Relaxed structures: RhPdAs

In RhPdAs, every Rh atom was replaced by Cu or Ru. Each began in the structure of RhPdAs, and the atoms and the lattice relaxed within its symmetry.

RhPdAs (P4/nmm), relaxed in SOGGA11 (VASP):
{"group": "P4/nmm", "origin": 2, "cell": {"a": 3.907, "c": 6.244}, "sites": [["As", "2c", 0.25, 0.25, 0.2385], ["Pd", "2c", 0.25, 0.25, 0.6236], ["Rh", "2a", 0.25, 0.75, 0]]}

RhPdAs (P4/nmm), relaxed in r2SCAN+SOC (our DFT code):
{"group": "P4/nmm", "origin": 2, "cell": {"a": 3.886, "c": 6.173}, "sites": [["As", "2c", 0.25, 0.25, 0.2406], ["Pd", "2c", 0.25, 0.25, 0.6288], ["Rh", "2a", 0.25, 0.75, 0]]}

CuPdAs (P4/nmm), unstable to distortion according to a learned potential, relaxed in PBEsol (our DFT code):
{"group": "P4/nmm", "origin": 2, "cell": {"a": 3.745, "c": 6.235}, "sites": [["As", "2c", 0.25, 0.25, 0.2827], ["Cu", "2a", 0.25, 0.75, 0], ["Pd", "2c", 0.25, 0.25, 0.6889]]}

CuPdAs (P4/nmm), unstable to distortion according to a learned potential, relaxed in LDA (VASP):
{"group": "P4/nmm", "origin": 2, "cell": {"a": 3.719, "c": 6.188}, "sites": [["As", "2c", 0.25, 0.25, 0.2844], ["Cu", "2a", 0.25, 0.75, 0], ["Pd", "2c", 0.25, 0.25, 0.6919]]}

CuPdAs (P4/nmm), unstable to distortion according to a learned potential, relaxed in SOGGA11 (VASP):
{"group": "P4/nmm", "origin": 2, "cell": {"a": 3.796, "c": 6.454}, "sites": [["As", "2c", 0.25, 0.25, 0.2775], ["Cu", "2a", 0.25, 0.75, 0], ["Pd", "2c", 0.25, 0.25, 0.6709]]}

CuPdAs (P4/nmm), unstable to distortion according to a learned potential, relaxed in r2SCAN+SOC (our DFT code):
{"group": "P4/nmm", "origin": 2, "cell": {"a": 3.774, "c": 6.273}, "sites": [["As", "2c", 0.25, 0.25, 0.2781], ["Cu", "2a", 0.25, 0.75, 0], ["Pd", "2c", 0.25, 0.25, 0.6862]]}

CuPdAs (P4/nmm), unstable to distortion according to a learned potential, relaxed in HSE06 (our DFT code):
{"group": "P4/nmm", "origin": 2, "cell": {"a": 3.768, "c": 6.303}, "sites": [["As", "2c", 0.25, 0.25, 0.2832], ["Cu", "2a", 0.25, 0.75, 0], ["Pd", "2c", 0.25, 0.25, 0.6851]]}

CuPdAs (P4/nmm), unstable to distortion according to a learned potential, relaxed in HISS (our DFT code):
{"group": "P4/nmm", "origin": 2, "cell": {"a": 3.751, "c": 6.307}, "sites": [["As", "2c", 0.25, 0.25, 0.2822], ["Cu", "2a", 0.25, 0.75, 0], ["Pd", "2c", 0.25, 0.25, 0.6838]]}

RuPdAs (P4/nmm), unstable to distortion according to a learned potential, relaxed in PBEsol (our DFT code):
{"group": "P4/nmm", "origin": 2, "cell": {"a": 3.913, "c": 6.001}, "sites": [["As", "2c", 0.25, 0.25, 0.243], ["Pd", "2c", 0.25, 0.25, 0.6445], ["Ru", "2a", 0.25, 0.75, 0]]}

RuPdAs (P4/nmm), unstable to distortion according to a learned potential, relaxed in LDA (VASP):
{"group": "P4/nmm", "origin": 2, "cell": {"a": 3.898, "c": 5.95}, "sites": [["As", "2c", 0.25, 0.25, 0.2455], ["Pd", "2c", 0.25, 0.25, 0.6488], ["Ru", "2a", 0.25, 0.75, 0]]}

RuPdAs (P4/nmm), unstable to distortion according to a learned potential, relaxed in SOGGA11 (VASP):
{"group": "P4/nmm", "origin": 2, "cell": {"a": 3.936, "c": 6.219}, "sites": [["As", "2c", 0.25, 0.25, 0.2308], ["Pd", "2c", 0.25, 0.25, 0.6167], ["Ru", "2a", 0.25, 0.75, 0]]}

RuPdAs (P4/nmm), unstable to distortion according to a learned potential, relaxed in r2SCAN+SOC (our DFT code):
{"group": "P4/nmm", "origin": 2, "cell": {"a": 3.924, "c": 6.116}, "sites": [["As", "2c", 0.25, 0.25, 0.235], ["Pd", "2c", 0.25, 0.25, 0.6274], ["Ru", "2a", 0.25, 0.75, 0]]}

RuPdAs (P4/nmm), unstable to distortion according to a learned potential, relaxed in HSE06 (our DFT code):
{"group": "P4/nmm", "origin": 2, "cell": {"a": 3.886, "c": 6.154}, "sites": [["As", "2c", 0.25, 0.25, 0.2316], ["Pd", "2c", 0.25, 0.25, 0.6178], ["Ru", "2a", 0.25, 0.75, 0]]}

RuPdAs (P4/nmm), unstable to distortion according to a learned potential, relaxed in HISS (our DFT code):
{"group": "P4/nmm", "origin": 2, "cell": {"a": 3.922, "c": 6.041}, "sites": [["As", "2c", 0.25, 0.25, 0.2244], ["Pd", "2c", 0.25, 0.25, 0.6147], ["Ru", "2a", 0.25, 0.75, 0]]}

CuPdAs (P4/nmm), held on the lattice of RhPdAs, relaxed in r2SCAN (our DFT code):
{"group": "P4/nmm", "origin": 2, "cell": {"a": 3.886, "c": 6.174}, "sites": [["As", "2c", 0.25, 0.25, 0.276], ["Cu", "2a", 0.25, 0.75, 0], ["Pd", "2c", 0.25, 0.25, 0.6914]]}

CuPdAs (P4/nmm), held on the lattice of RhPdAs, relaxed in PBEsol (our DFT code):
{"group": "P4/nmm", "origin": 2, "cell": {"a": 3.851, "c": 6.14}, "sites": [["As", "2c", 0.25, 0.25, 0.2803], ["Cu", "2a", 0.25, 0.75, 0], ["Pd", "2c", 0.25, 0.25, 0.6933]]}

CuPdAs (P4/nmm), held on the lattice of RhPdAs, relaxed in LDA (VASP):
{"group": "P4/nmm", "origin": 2, "cell": {"a": 3.828, "c": 6.105}, "sites": [["As", "2c", 0.25, 0.25, 0.2822], ["Cu", "2a", 0.25, 0.75, 0], ["Pd", "2c", 0.25, 0.25, 0.6966]]}

CuPdAs (P4/nmm), held on the lattice of RhPdAs, relaxed in SOGGA11 (VASP):
{"group": "P4/nmm", "origin": 2, "cell": {"a": 3.908, "c": 6.244}, "sites": [["As", "2c", 0.25, 0.25, 0.2738], ["Cu", "2a", 0.25, 0.75, 0], ["Pd", "2c", 0.25, 0.25, 0.6753]]}

CuPdAs (P4/nmm), held on the lattice of RhPdAs, relaxed in r2SCAN+SOC (our DFT code):
{"group": "P4/nmm", "origin": 2, "cell": {"a": 3.886, "c": 6.173}, "sites": [["As", "2c", 0.25, 0.25, 0.2752], ["Cu", "2a", 0.25, 0.75, 0], ["Pd", "2c", 0.25, 0.25, 0.6902]]}

CuPdAs (P4/nmm), held on the lattice of RhPdAs, relaxed in HSE06 (our DFT code):
{"group": "P4/nmm", "origin": 2, "cell": {"a": 3.868, "c": 6.148}, "sites": [["As", "2c", 0.25, 0.25, 0.2797], ["Cu", "2a", 0.25, 0.75, 0], ["Pd", "2c", 0.25, 0.25, 0.6882]]}

CuPdAs (P4/nmm), held on the lattice of RhPdAs, relaxed in HISS (our DFT code):
{"group": "P4/nmm", "origin": 2, "cell": {"a": 3.859, "c": 6.123}, "sites": [["As", "2c", 0.25, 0.25, 0.2787], ["Cu", "2a", 0.25, 0.75, 0], ["Pd", "2c", 0.25, 0.25, 0.6871]]}
